Relaxed structures: CdCoOS

In CdCoOS, every Co atom was replaced by Mn or Ni. Each began in the structure of CdCoOS, and the atoms and the lattice relaxed within its symmetry.

CdCoOS (P4/nmm), spin-polarized, relaxed in r2SCAN (VASP):
{"group": "P4/nmm", "origin": 2, "cell": {"a": 3.834, "c": 8.696}, "sites": [["Cd", "2c", 0.25, 0.25, 0.6481], ["Co", "2c", 0.25, 0.25, 0.0484], ["O", "2a", 0.25, 0.75, 0], ["S", "2c", 0.25, 0.25, 0.3294]]}

CdCoOS (P4/nmm), spin-polarized, relaxed in PBEsol (VASP):
{"group": "P4/nmm", "origin": 2, "cell": {"a": 3.732, "c": 8.397}, "sites": [["Cd", "2c", 0.25, 0.25, 0.6539], ["Co", "2c", 0.25, 0.25, 0.0526], ["O", "2a", 0.25, 0.75, 0], ["S", "2c", 0.25, 0.25, 0.3216]]}

CdCoOS (P4/nmm), spin-polarized, relaxed in BLYP (Quantum ESPRESSO):
{"group": "P4/nmm", "origin": 2, "cell": {"a": 3.904, "c": 8.987}, "sites": [["Cd", "2c", 0.25, 0.25, 0.6469], ["Co", "2c", 0.25, 0.25, 0.0438], ["O", "2a", 0.25, 0.75, 0], ["S", "2c", 0.25, 0.25, 0.3219]]}

CdMnOS (P4/nmm), spin-polarized, not the ground state, unstable to distortion according to a learned potential, relaxed in PBEsol (VASP):
{"group": "P4/nmm", "origin": 2, "cell": {"a": 3.869, "c": 8.802}, "sites": [["Cd", "2c", 0.25, 0.25, 0.6469], ["Mn", "2c", 0.25, 0.25, 0.0567], ["O", "2a", 0.25, 0.75, 0], ["S", "2c", 0.25, 0.25, 0.334]]}

CdNiOS (P4/nmm), unstable to distortion according to a learned potential, relaxed in PBEsol (VASP):
{"group": "P4/nmm", "origin": 2, "cell": {"a": 3.721, "c": 8.659}, "sites": [["Cd", "2c", 0.25, 0.25, 0.6442], ["Ni", "2c", 0.25, 0.25, 0.0549], ["O", "2a", 0.25, 0.75, 0], ["S", "2c", 0.25, 0.25, 0.327]]}

CdNiOS (P4/nmm), unstable to distortion according to a learned potential, relaxed in BLYP (Quantum ESPRESSO):
{"group": "P4/nmm", "origin": 2, "cell": {"a": 3.819, "c": 9.437}, "sites": [["Cd", "2c", 0.25, 0.25, 0.6326], ["Ni", "2c", 0.25, 0.25, 0.0493], ["O", "2a", 0.25, 0.75, 0], ["S", "2c", 0.25, 0.25, 0.3301]]}

CdMnOS (P4/nmm), held on the lattice of CdCoOS, spin-polarized, relaxed in r2SCAN (VASP):
{"group": "P4/nmm", "origin": 2, "cell": {"a": 3.834, "c": 8.694}, "sites": [["Cd", "2c", 0.25, 0.25, 0.6528], ["Mn", "2c", 0.25, 0.25, 0.0638], ["O", "2a", 0.25, 0.75, 0], ["S", "2c", 0.25, 0.25, 0.3409]]}

CdMnOS (P4/nmm), held on the lattice of CdCoOS, spin-polarized, relaxed in PBEsol (VASP):
{"group": "P4/nmm", "origin": 2, "cell": {"a": 3.732, "c": 8.4}, "sites": [["Cd", "2c", 0.25, 0.25, 0.6618], ["Mn", "2c", 0.25, 0.25, 0.0582], ["O", "2a", 0.25, 0.75, 0], ["S", "2c", 0.25, 0.25, 0.3393]]}
